Relaxed structures: Zr2PdCu3In2

One point defect at a time was put into Zr2PdCu3In2: Pd vacancy; Zr-on-In antisite. The perfect cell has 32 atoms. Its lattice was held, and the atoms relaxed.

A neutral Pd vacancy in Zr2PdCu3In2 (P-4m2), 32-atom cell, relaxed in r2SCAN:
{"group": "I-4m2", "cell": {"a": 9.11, "c": 12.879}, "sites": [["Cu", "2c", 0, 0.5, 0.25], ["Cu", "2d", 0, 0.5, 0.75], ["Cu", "4e", 0, 0, 0.2501], ["Cu", "8g", 0.2482, 0.2482, 0.5], ["Cu", "8h", 0.2479, 0.2521, 0.75], ["In", "8i", 0, 0.2452, 0.1241], ["In", "8i", 0, 0.2506, 0.6285], ["Pd", "2b", 0, 0, 0.5], ["Pd", "4f", 0, 0.5, 0.5024], ["Zr", "8i", 0, 0.24, 0.879], ["Zr", "8i", 0, 0.2525, 0.3714]]}

A neutral Pd vacancy in Zr2PdCu3In2 (P-4m2), 32-atom cell, relaxed in PBEsol:
{"group": "I-4m2", "cell": {"a": 9.048, "c": 12.785}, "sites": [["Cu", "2c", 0, 0.5, 0.25], ["Cu", "2d", 0, 0.5, 0.75], ["Cu", "4e", 0, 0, 0.2509], ["Cu", "8g", 0.2474, 0.2474, 0.5], ["Cu", "8h", 0.2481, 0.2519, 0.75], ["In", "8i", 0, 0.2446, 0.1238], ["In", "8i", 0, 0.2508, 0.6286], ["Pd", "2b", 0, 0, 0.5], ["Pd", "4f", 0, 0.5, 0.5023], ["Zr", "8i", 0, 0.2397, 0.8791], ["Zr", "8i", 0, 0.2527, 0.3713]]}

A neutral Zr-on-In antisite in Zr2PdCu3In2 (P-4m2), 32-atom cell, relaxed in r2SCAN (doubtful: the result may have an error that comes from the set-up or the analysis):
32
Lattice="4.5552 4.5552 6.4395 -4.5552 4.5552 -6.4395 -4.5552 -4.5552 6.4395" pbc="T T T"
Pd -4.555 4.533 -6.409
Cu -2.268 6.833 -3.2
In -4.555 2.278 -1.603
Zr -2.244 4.526 -1.647
Cu -6.829 2.278 0.041
Cu -2.282 2.278 0.041
Pd 0 4.577 0.03
In -6.821 -0.001 1.63
In -2.289 -0.001 1.63
Zr -4.555 2.278 1.596
Zr 0 2.278 1.627
In -2.289 4.556 1.63
Zr 0 6.833 1.647
Cu 0 0.011 3.23
Cu -4.555 0.087 3.198
Cu -2.287 2.278 3.239
Cu -4.555 4.468 3.198
Cu 0 4.544 3.23
Cu -2.221 6.833 3.199
Cu 2.221 6.833 3.199
In -4.555 -2.278 4.804
Zr -2.311 -0.029 4.793
In -4.555 2.278 4.815
Zr 0 2.278 4.808
Zr -2.311 4.584 4.793
Zr 2.311 4.584 4.793
Pd 0 0.145 6.38
Cu -2.248 2.278 6.424
Cu 2.248 2.278 6.424
Pd 0 4.41 6.38
In -2.266 0.001 8.07
Zr 0 2.278 8.158

A neutral Zr-on-In antisite in Zr2PdCu3In2 (P-4m2), 32-atom cell, relaxed in PBEsol (doubtful: the result may have an error that comes from the set-up or the analysis):
32
Lattice="4.5242 4.5242 6.3927 -4.5242 4.5242 -6.3927 -4.5242 -4.5242 6.3927" pbc="T T T"
Pd -4.524 4.506 -6.363
Cu -2.249 6.786 -3.178
In -4.524 2.262 -1.589
Zr -2.229 4.495 -1.635
Cu -2.261 2.262 0.04
Pd 0 4.542 0.029
In -6.775 -0.001 1.619
In -2.273 -0.001 1.619
Zr -4.524 2.262 1.578
Zr 0 2.262 1.617
In -2.273 4.526 1.619
Zr 0 6.786 1.633
Cu 0 0.009 3.208
Cu -4.524 0.089 3.175
Cu -2.275 2.262 3.215
Cu -4.524 4.435 3.175
Cu 0 4.516 3.208
Cu -2.206 6.786 3.178
Cu 2.206 6.786 3.178
In -4.524 -2.262 4.766
Zr -2.296 -0.029 4.758
In -4.524 2.262 4.784
Zr 0 2.262 4.769
Zr -2.296 4.554 4.758
Zr 2.296 4.554 4.758
Pd 0 0.143 6.336
Pd 0 4.381 6.336
Cu -2.263 -2.262 6.433
Cu -2.227 2.262 6.378
Cu 2.227 2.262 6.378
In -2.251 0.001 8.012
Zr 0 2.262 8.101
